Tetragonal LiSr2RuO6 from first principles

The starting structure is a calculated one from the Open Quantum Materials Database.

Method
We optimised the atoms and lattice with plane-wave r2SCAN in our DFT code, keeping the symmetry. For comparison we relaxed it with the hybrid HSE06 (our DFT code), PBEsol (our DFT code) and the machine-learned potential SevenNet-0.

Computing times, on virtual CPUs of a shared AMD EPYC server
Method | k-points | One run
r2SCAN (our DFT code) | 8×8×8 | 97 s on 1 CPU
PBEsol (our DFT code) | 8×8×8 | 51 s on 1 CPU
r2SCAN+SOC (VASP) | 8×8×8 | not given
r2SCAN (our DFT code, second run) | 8×8×8 | 57 s on 1 CPU
HSE06 (our DFT code) | 8×8×8 | 51 s on 12 CPUs
SevenNet-0 | n/a | under 1 s on 1 CPU
PBEsol+DMFT (w2dynamics) | 8×8×8 | not given
One run is the wall time to compute the 10-atom cell from scratch, at fixed geometry with those k-points, plus any analysis of its bands, orbitals and charges, which differs between methods. DMFT's k-points and times are for primitive cells, which can have fewer atoms, and one run covers its bands and all the iterations of its loop.

r2SCAN tends to overstate a metal's moments. HSE06 tends to make a metal's bands too wide and its moments too large, so a GGA is often nearer to measurement. The density of states is a broadened average over interpolated bands, and can be 20% or more from the value at the Fermi level itself. The spins were started parallel, and another order may lie lower.

Structure
data_LiSr2RuO6
_symmetry_space_group_name_H-M 'I4/m'
_symmetry_Int_Tables_number 87
_cell_length_a 5.479
_cell_length_b 5.479
_cell_length_c 7.929
_cell_angle_alpha 90
_cell_angle_beta 90
_cell_angle_gamma 90
loop_
_atom_site_label
_atom_site_fract_x
_atom_site_fract_y
_atom_site_fract_z
Li1 0 0 0
O1 0 0 0.2618
O2 0.2276 0.2939 0
Sr1 0 0.5 0.25
Ru1 0 0 0.5

Properties
Formation energy (eV/atom): r2SCAN gives −2.076, HSE06 gives −1.778, SevenNet-0 gives −1.915
Spin moment per atom (μB): r2SCAN gives 0.10, HSE06 gives 0.10, PBEsol gives 0.03
Volume per atom (Å³): r2SCAN gives 11.90, HSE06 gives 11.92, SevenNet-0 gives 12.26
Bulk modulus (GPa): r2SCAN gives 100, SevenNet-0 gives 96
Density of states at E_F (states/eV per atom): r2SCAN gives 0.37, HSE06 gives 0.24, PBEsol gives 0.53
Shear modulus (GPa): r2SCAN gives 38, SevenNet-0 gives 32

It has no band gap in r2SCAN, and the states at the Fermi level are mainly O p and Ru d. It has none in HSE06 either. Dynamical mean-field theory (PBEsol+DMFT in w2dynamics; U = 4.8 eV and J = 0.62 eV on Ru d; a static U of 8 eV on O p) describes the paramagnet at 600 K. Such results depend on U and J, and some true Mott insulators stay metals. The paramagnet is a Fermi liquid. It has a mass enhancement of 1.3 and no large unscreened d moment.

Stability
At 0 K, PBEsol finds no imaginary vibration at the zone centre.